Relaxed structures: Cu2Al3

Films of Cu2Al3 with (0001) faces were cut to different thicknesses. Each has the bulk's composition, and bare surfaces. The in-plane lattice was held at the bulk's, and all atoms relaxed.

The (0001) surface of Cu2Al3 (P-3m1), 5.0 Å film, relaxed in PBEsol (VASP):
5
Lattice="4.1009 0 0 -2.0505 3.5515 0 0 0 16.505" pbc="T T F"
Al 0 2.368 6.572
Cu 2.05 1.184 7.317
Al 0 0 8.252
Cu 0 2.368 9.188
Al 2.05 1.184 9.933

The (0001) surface of Cu2Al3 (P-3m1), 10.0 Å film, relaxed in PBEsol (VASP):
10
Lattice="4.1009 0 0 -2.0505 3.5515 0 0 0 21.4935" pbc="T T F"
Al 0 2.368 6.483
Cu 2.05 1.184 7.387
Al 0 0 8.126
Cu 0 2.368 9.05
Al 2.05 1.184 9.972
Al 0 2.368 11.522
Cu 2.05 1.184 12.443
Al 0 0 13.367
Cu 0 2.368 14.107
Al 2.05 1.184 15.01

The (0001) surface of Cu2Al3 (P-3m1), 15.0 Å film, relaxed in PBEsol (VASP):
15
Lattice="4.1009 0 0 -2.0505 3.5515 0 0 0 26.4821" pbc="T T F"
Al 0 2.368 6.468
Cu 2.05 1.184 7.385
Al 0 0 8.089
Cu 0 2.368 9.051
Al 2.05 1.184 9.959
Al 0 2.368 11.475
Cu 2.05 1.184 12.464
Al 0 0 13.241
Cu 0 2.368 14.018
Al 2.05 1.184 15.007
Al 0 2.368 16.523
Cu 2.05 1.184 17.432
Al 0 0 18.393
Cu 0 2.368 19.097
Al 2.05 1.184 20.014
